Relaxed structures: Nb3AlCN3

In Nb3AlCN3, a fraction x of the Nb atoms was replaced by Ta. Every composition used one cell of 8 atoms with 3 of these sites, and the atoms and the lattice relaxed.

TaNb2AlCN3 (Pmm2), relaxed in PBE (Quantum ESPRESSO):
{"group": "Pmm2", "cell": {"a": 3.056, "b": 4.38, "c": 6.261}, "sites": [["Al", "1b", 0, 0.5, 0.0055], ["C", "1d", 0.5, 0.5, 0.2315], ["N", "1a", 0, 0, 0.4974], ["N", "1a", 0, 0, 0.9937], ["N", "1d", 0.5, 0.5, 0.7788], ["Nb", "1c", 0.5, 0, 0.2546], ["Nb", "1c", 0.5, 0, 0.7425], ["Ta", "1b", 0, 0.5, 0.496]]}

Ta2NbAlCN3 (Pmm2), relaxed in PBE (Quantum ESPRESSO):
{"group": "Pmm2", "cell": {"a": 3.049, "b": 4.365, "c": 6.291}, "sites": [["Al", "1b", 0, 0.5, 0.0053], ["C", "1d", 0.5, 0.5, 0.2277], ["N", "1a", 0, 0, 0.4971], ["N", "1a", 0, 0, 0.9928], ["N", "1d", 0.5, 0.5, 0.7846], ["Nb", "1b", 0, 0.5, 0.4965], ["Ta", "1c", 0.5, 0, 0.2555], ["Ta", "1c", 0.5, 0, 0.7405]]}

Ta3AlCN3 (Pmm2), unstable to distortion according to a learned potential, relaxed in PBE (Quantum ESPRESSO):
{"group": "Pmm2", "cell": {"a": 3.049, "b": 4.369, "c": 6.283}, "sites": [["Al", "1b", 0, 0.5, 0.0064], ["C", "1d", 0.5, 0.5, 0.2289], ["N", "1a", 0, 0, 0.497], ["N", "1a", 0, 0, 0.9931], ["N", "1d", 0.5, 0.5, 0.7823], ["Ta", "1b", 0, 0.5, 0.4963], ["Ta", "1c", 0.5, 0, 0.2551], ["Ta", "1c", 0.5, 0, 0.741]]}
